Computed properties of TiGeC2 (P63mc)

This crystal was modelled from TiSiC2 (P63mc; itself made from SiC by substitution) by replacing Si by Ge.

Method
The geometry is from LDA (VASP, 520 eV cutoff) under symmetry constraints. Single-point runs followed with r2SCAN (GPAW). Values from the machine-learned potential PET-OMat-S follow a separate relaxation.

Computing times, on virtual CPUs of a shared server
Method | k-points | One run
LDA (VASP) | 14×14×4 | not given
r2SCAN (GPAW) | 14×14×4 | 7.4 min on 2 CPUs
PET-OMat-S | n/a | under 1 s on 1 CPU
One run is the wall time to compute the 8-atom cell from scratch, at fixed geometry with those k-points, plus any analysis of its bands, orbitals and charges, which differs between methods.

The formation energy's elemental references include diamond-cubic C. In LDA, the conduction edge lies off the points of symmetry and was only roughly located, which at times puts the electron mass 10% or more off.

Structure
data_TiGeC2
_symmetry_space_group_name_H-M 'P63mc'
_symmetry_Int_Tables_number 186
_cell_length_a 3.235
_cell_length_b 3.235
_cell_length_c 10.777
_cell_angle_alpha 90
_cell_angle_beta 90
_cell_angle_gamma 120
loop_
_atom_site_label
_atom_site_fract_x
_atom_site_fract_y
_atom_site_fract_z
C1 0.3333 0.6667 0.2471
C2 0 0 0.0036
Ge1 0 0 0.1886
Ti1 0.3333 0.6667 0.4367

Ti has 4 C at 2.00 to 2.04 Å; Ge has 4 C at 1.97 to 1.99 Å.

Properties
Property | Method and value
Band gap (eV) | LDA gives 1.12, r2SCAN gives 1.53
Formation energy (eV/atom) | LDA gives 0.230, PET-OMat-S gives 0.199
Volume per atom (Å³) | LDA gives 12.21, PET-OMat-S gives 12.88
Bulk modulus (GPa) | PET-OMat-S gives 157
Harmonic-mean electron mass (m_e) | LDA gives 0.528
Harmonic-mean hole mass (m_e) | LDA gives 1.48

In LDA the gap is indirect; the valence edge is mainly C p and Ti d; the conduction edge is mainly Ti d.

Stability
At 0 K, PET-OMat-S finds no imaginary vibration in a supercell of 32 atoms. In LDA it is unstable against its elements.